Relaxed structures: In2Ga3As4Sb

One point defect at a time was put into In2Ga3As4Sb: Ga vacancy (next to 2 As and 2 Sb); Cu interstitial. The perfect cell has 30 atoms. Its lattice was held, and the atoms relaxed.

In2Ga3As4Sb (Cm), relaxed in r2SCAN (our DFT code):
{"group": "Cm", "cell": {"a": 7.273, "b": 20.997, "c": 4.196, "beta": 125.23}, "sites": [["As", "4b", 0.2342, 0.0968, 0.7341], ["As", "4b", 0.2744, 0.3029, 0.7745], ["Ga", "2a", 0.4689, 0, 0.9688], ["Ga", "4b", 0.0048, 0.1006, 0.0048], ["In", "4b", 0.0098, 0.304, 0.0099], ["Sb", "2a", 0.2349, 0.5, 0.7347]]}

In2Ga3As4Sb (Cm), relaxed in PBEsol (our DFT code):
{"group": "Cm", "cell": {"a": 7.253, "b": 20.939, "c": 4.185, "beta": 125.24}, "sites": [["As", "4b", 0.2343, 0.0969, 0.7342], ["As", "4b", 0.2741, 0.3027, 0.7742], ["Ga", "2a", 0.4685, 0, 0.9684], ["Ga", "4b", 0.005, 0.1006, 0.005], ["In", "4b", 0.0096, 0.3041, 0.0097], ["Sb", "2a", 0.2356, 0.5, 0.7353]]}

In2Ga3As4Sb (Cm), relaxed in optPBE-vdW (VASP):
{"group": "Cm", "cell": {"a": 7.407, "b": 21.381, "c": 4.275, "beta": 125.25}, "sites": [["As", "4b", 0.2261, 0.1973, 0.2261], ["As", "4b", 0.2654, 0.4031, 0.2655], ["Ga", "2a", 0.0311, 0.5, 0.0311], ["Ga", "4b", 0.4955, 0.3994, 0.9954], ["In", "4b", 0.4901, 0.196, 0.99], ["Sb", "2a", 0.2647, 0, 0.265]]}

In2Ga3As4Sb (Cm), relaxed in r2SCAN+rVV10 (our DFT code):
{"group": "Cm", "cell": {"a": 7.242, "b": 20.911, "c": 4.178, "beta": 125.23}, "sites": [["As", "4b", 0.234, 0.0968, 0.7339], ["As", "4b", 0.2746, 0.3028, 0.7747], ["Ga", "2a", 0.4688, 0, 0.9687], ["Ga", "4b", 0.0049, 0.1005, 0.0049], ["In", "4b", 0.0097, 0.3041, 0.0098], ["Sb", "2a", 0.2349, 0.5, 0.7347]]}

In2Ga3As4Sb (started in Cm), relaxed in HSE06 (our DFT code):
{"group": "Imm2", "cell": {"a": 4.201, "b": 21.022, "c": 5.949}, "sites": [["As", "4d", 0, 0.097, 0.265], ["As", "4d", 0, 0.3027, 0.2267], ["Ga", "2a", 0, 0, 0.0305], ["Ga", "4d", 0, 0.3993, 0.9952], ["In", "4d", 0, 0.1962, 0.9906], ["Sb", "2b", 0, 0.5, 0.2643]]}

A neutral Ga vacancy (next to 2 As and 2 Sb) in In2Ga3As4Sb (Cm), 30-atom cell, relaxed in r2SCAN (our DFT code):
29
Lattice="-4.1957 0 -5.9407 -8.3913 0 5.9407 2.0978 10.4983 2.9703" pbc="T T T"
Ga -6.155 0 -3.128
Sb -8.406 0 -1.572
Sb -3.855 0 -1.623
As -4.153 8.454 -1.533
As -4.141 4.13 -1.314
Ga -4.139 2.072 0.037
In -8.413 6.393 0.03
Ga -8.484 2.113 0.06
In -4.167 6.371 0.103
As -6.319 2.012 1.352
As -2.055 2.044 1.437
As -10.512 1.801 1.491
As -10.529 6.375 1.597
As -6.317 6.365 1.624
As -2.044 6.368 1.656
Ga -6.407 0 2.773
In -10.504 4.045 2.9
In -6.316 4.105 3.001
Ga -10.447 8.396 3.014
Ga -6.386 8.385 3.031
Ga -2.041 8.426 3.007
In -2.069 4.127 3.074
Sb -8.706 0 4.318
As -4.222 8.486 4.322
As -8.414 8.697 4.461
As -8.432 4.123 4.568
As -4.219 4.133 4.594
In -8.406 6.453 5.87
Ga -8.349 2.102 5.984

A neutral Ga vacancy (next to 2 As and 2 Sb) in In2Ga3As4Sb (Cm), 30-atom cell, relaxed in PBEsol (our DFT code):
29
Lattice="-4.1854 0 -5.9233 -8.3708 0 5.9233 2.0927 10.4696 2.9616" pbc="T T T"
Ga -6.148 0 -3.114
Sb -3.808 0 -1.69
Sb -8.381 0 -1.558
As -4.149 8.439 -1.545
As -4.135 4.122 -1.32
Ga -4.133 2.047 0.008
In -8.393 6.38 0.027
Ga -8.472 2.094 0.088
In -4.167 6.362 0.093
As -6.295 2 1.346
As -2.056 2.031 1.417
As -10.49 1.724 1.543
As -2.042 6.348 1.641
As -10.5 6.358 1.605
As -6.306 6.355 1.633
Ga -6.387 0 2.785
In -10.472 4.017 2.887
In -6.3 4.089 2.989
Ga -10.406 8.399 3.009
Ga -6.379 8.375 3.05
Ga -2.041 8.423 2.969
In -2.075 4.107 3.054
Sb -8.709 0 4.265
As -4.202 8.469 4.307
As -8.397 8.746 4.504
As -8.407 4.111 4.567
As -4.214 4.114 4.595
In -8.379 6.452 5.849
Ga -8.314 2.071 5.97

A neutral Ga vacancy (next to 2 As and 2 Sb) in In2Ga3As4Sb (Cm), 30-atom cell, relaxed in optPBE-vdW (VASP):
29
Lattice="-4.2752 0 -6.0484 -8.5504 0 6.0484 2.1376 10.6905 3.0242" pbc="T T T"
Ga -6.284 0 -3.184
Sb -3.927 0 -1.699
Sb -8.558 0 -1.59
As -4.236 8.613 -1.576
As -4.225 4.211 -1.346
Ga -4.224 2.097 0.014
In -8.576 6.513 0.029
Ga -8.654 2.145 0.079
In -4.254 6.496 0.098
As -6.433 2.046 1.377
As -2.099 2.078 1.448
As -10.71 1.787 1.562
As -10.726 6.49 1.636
As -6.441 6.485 1.661
As -2.088 6.48 1.678
Ga -6.514 0 2.841
In -10.699 4.108 2.954
Ga -2.086 8.593 3.038
In -6.438 4.177 3.054
In -2.117 4.195 3.122
Ga -6.516 8.545 3.103
Ga -10.627 8.568 3.067
Sb -8.866 0 4.368
As -4.296 8.645 4.402
As -8.573 8.904 4.586
As -8.588 4.201 4.66
As -4.303 4.206 4.685
In -8.561 6.582 5.978
Ga -8.49 2.122 6.092

A neutral Ga vacancy (next to 2 As and 2 Sb) in In2Ga3As4Sb (Cm), 30-atom cell, relaxed in r2SCAN+rVV10 (our DFT code):
29
Lattice="-4.1778 0 -5.9157 -8.3557 0 5.9157 2.0889 10.4554 2.9579" pbc="T T T"
Ga -6.124 0 -3.111
Sb -8.37 0 -1.568
Sb -3.813 0 -1.633
As -4.135 8.42 -1.526
As -4.121 4.114 -1.305
Ga -4.119 2.057 0.034
In -8.378 6.371 0.027
Ga -8.451 2.099 0.064
In -4.149 6.347 0.107
As -6.291 2.001 1.341
As -2.046 2.035 1.432
As -10.47 1.772 1.495
As -10.485 6.35 1.593
As -6.294 6.341 1.621
As -2.032 6.342 1.653
Ga -6.385 0 2.764
In -10.46 4.023 2.883
In -6.289 4.085 2.985
Ga -10.403 8.37 3.001
Ga -6.362 8.356 3.022
Ga -2.03 8.398 2.992
In -2.06 4.109 3.065
Sb -8.692 0 4.285
As -4.202 8.455 4.299
As -8.381 8.683 4.453
As -8.396 4.106 4.551
As -4.205 4.114 4.579
In -8.371 6.432 5.841
Ga -8.314 2.086 5.959

A neutral Ga vacancy (next to 2 As and 2 Sb) in In2Ga3As4Sb (Cm), 30-atom cell, relaxed in HSE06 (our DFT code):
29
Lattice="-4.2007 0 -5.9487 -8.4013 0 5.9487 2.1003 10.5109 2.9743" pbc="T T T"
Ga -6.149 0 -3.144
Ga -2.082 8.384 -2.924
Sb -8.412 0 -1.579
Sb -3.776 0 -1.607
As -4.15 8.443 -1.514
As -4.14 4.139 -1.317
Ga -8.492 2.119 0.049
In -8.421 6.392 0.033
Ga -4.128 2.084 0.051
Ga 0.019 2.127 0.051
In -4.166 6.365 0.137
As -6.328 2.023 1.345
As -10.53 1.807 1.471
As -2.05 2.068 1.461
As -10.54 6.373 1.572
As -6.328 6.369 1.611
As -2.04 6.372 1.657
Ga -6.431 0 2.753
In -10.522 4.055 2.919
In -6.321 4.119 3.008
Ga -6.392 8.392 3.023
Ga -2.027 8.427 3.025
In -2.066 4.146 3.111
Sb -8.808 0 4.332
As -4.228 8.488 4.319
As -8.43 8.703 4.446
As -8.439 4.137 4.546
As -4.228 4.142 4.585
In -8.421 6.456 5.893

A neutral Cu interstitial in In2Ga3As4Sb (Cm), 30-atom cell, relaxed in r2SCAN (our DFT code):
31
Lattice="-4.1957 0 -5.9407 -8.3913 0 5.9407 2.0978 10.4983 2.9703" pbc="T T T"
Ga -6.298 0.016 -3.145
In -2.112 4.075 -2.913
Ga -2.161 8.393 -2.925
Sb -4.2 0.008 -1.572
As -4.216 8.478 -1.558
Sb -8.379 0.016 -1.546
As -4.203 4.152 -1.34
Ga -8.369 2.128 0.042
Ga -4.196 2.122 0.03
Ga -0.009 2.127 0.043
In -0.051 6.342 0.044
In -8.324 6.354 0.077
In -4.198 6.392 0.062
As -10.486 2.036 1.363
As -6.284 2.049 1.396
As -2.107 2.036 1.389
As -10.495 6.367 1.633
As -2.108 6.365 1.638
As -6.268 6.377 1.672
Ga -10.508 0.026 2.777
Ga -6.267 0.034 2.803
In -6.278 4.118 3.033
In -2.097 4.113 3.025
Ga -6.281 8.411 3.022
Ga -2.055 8.394 2.997
Sb -8.4 0.006 4.356
As -8.417 8.485 4.351
As -4.169 8.489 4.38
As -8.396 4.127 4.573
As -4.188 4.142 4.603
Cu -6.307 8.142 5.737

A neutral Cu interstitial in In2Ga3As4Sb (Cm), 30-atom cell, relaxed in PBEsol (our DFT code):
31
Lattice="-4.1854 0 -5.9233 -8.3708 0 5.9233 2.0927 10.4696 2.9616" pbc="T T T"
Ga -6.283 0.015 -3.134
In -2.107 4.057 -2.904
Ga -2.158 8.366 -2.922
Sb -4.189 0.004 -1.566
As -4.207 8.453 -1.554
Sb -8.358 0.012 -1.538
As -4.195 4.143 -1.339
Ga -8.347 2.123 0.04
Ga -4.187 2.116 0.029
In -0.043 6.332 0.039
Ga -0.008 2.131 0.051
In -8.311 6.343 0.075
In -4.189 6.374 0.061
As -10.456 2.025 1.358
As -6.268 2.04 1.389
As -2.104 2.03 1.384
As -10.468 6.342 1.625
As -2.101 6.342 1.627
As -6.255 6.355 1.663
Ga -10.478 0.016 2.771
Ga -6.251 0.029 2.797
In -6.261 4.103 3.018
In -2.093 4.1 3.013
Ga -6.264 8.383 3.019
Ga -2.052 8.366 2.988
Sb -8.376 0.011 4.35
As -8.396 8.457 4.332
As -4.161 8.461 4.366
As -8.373 4.12 4.554
As -4.179 4.136 4.585
Cu -6.296 8.17 5.754

A neutral Cu interstitial in In2Ga3As4Sb (Cm), 30-atom cell, relaxed in optPBE-vdW (VASP):
31
Lattice="-4.2752 0 -6.0484 -8.5504 0 6.0484 2.1376 10.6905 3.0242" pbc="T T T"
Ga -6.417 0.019 -3.197
In -2.153 4.138 -2.96
Ga -2.198 8.54 -2.985
Sb -8.54 0.024 -1.577
Sb -4.282 0.01 -1.597
As -4.294 8.633 -1.582
As -4.285 4.232 -1.366
Ga -8.528 2.17 0.041
Ga -4.278 2.163 0.032
Ga -0.009 2.169 0.045
In -0.053 6.457 0.046
In -8.481 6.469 0.079
In -4.279 6.509 0.063
As -10.684 2.07 1.389
As -6.406 2.091 1.422
As -2.148 2.075 1.415
As -10.693 6.469 1.663
As -6.387 6.493 1.699
As -2.151 6.476 1.664
Ga -10.707 0.025 2.836
Ga -6.386 0.038 2.855
Ga -2.092 8.546 3.046
In -6.397 4.196 3.087
In -2.136 4.186 3.081
Ga -6.4 8.572 3.065
Sb -8.555 0.006 4.437
As -8.572 8.641 4.432
As -4.252 8.647 4.459
As -8.553 4.206 4.652
As -4.269 4.222 4.68
Cu -6.424 8.288 5.853

A neutral Cu interstitial in In2Ga3As4Sb (Cm), 30-atom cell, relaxed in r2SCAN+rVV10 (our DFT code):
31
Lattice="-4.1778 0 -5.9157 -8.3557 0 5.9157 2.0889 10.4554 2.9579" pbc="T T T"
Ga -6.272 0.015 -3.132
In -2.104 4.055 -2.901
Ga -2.155 8.359 -2.917
Sb -4.181 0.007 -1.566
As -4.199 8.444 -1.553
Sb -8.343 0.014 -1.538
As -4.186 4.136 -1.332
Ga -8.333 2.118 0.043
Ga -4.179 2.112 0.03
Ga -0.009 2.122 0.046
In -0.05 6.32 0.04
In -8.289 6.332 0.078
In -4.18 6.368 0.062
As -10.441 2.026 1.355
As -6.256 2.038 1.389
As -2.099 2.027 1.382
As -10.451 6.336 1.628
As -2.098 6.338 1.632
As -6.24 6.35 1.668
Ga -10.464 0.023 2.762
Ga -6.239 0.031 2.792
In -6.25 4.098 3.019
In -2.089 4.094 3.012
Ga -6.253 8.376 3.014
Ga -2.044 8.36 2.983
Sb -8.365 0.011 4.339
As -8.387 8.449 4.326
As -4.145 8.453 4.358
As -8.36 4.111 4.553
As -4.17 4.126 4.586
Cu -6.281 8.126 5.723

A neutral Cu interstitial in In2Ga3As4Sb (Cm), 30-atom cell, relaxed in HSE06 (our DFT code):
31
Lattice="-4.2007 0 -5.9487 -8.4013 0 5.9487 2.1003 10.5109 2.9743" pbc="T T T"
Ga -6.305 0.01 -3.149
In -2.106 4.079 -2.904
Ga -2.154 8.402 -2.941
Sb -8.397 0.009 -1.556
Sb -4.201 0.003 -1.575
As -4.216 8.479 -1.561
As -4.207 4.153 -1.346
Ga -8.387 2.127 0.03
Ga -4.202 2.12 0.026
In -0.043 6.35 0.047
Ga -0.007 2.15 0.061
In -8.351 6.354 0.068
In -4.203 6.391 0.057
As -10.494 2.045 1.374
As -6.298 2.047 1.392
As -2.113 2.043 1.401
As -10.51 6.352 1.633
As -2.11 6.365 1.631
As -6.284 6.371 1.655
Ga -10.513 0.028 2.784
Ga -6.286 0.024 2.8
In -6.29 4.119 3.027
In -2.097 4.122 3.028
Ga -6.294 8.41 3.013
Ga -2.054 8.399 2.995
Sb -8.41 0.034 4.379
As -8.416 8.486 4.363
As -4.178 8.483 4.374
As -8.398 4.14 4.579
As -4.197 4.146 4.594
Cu -6.307 8.241 5.825
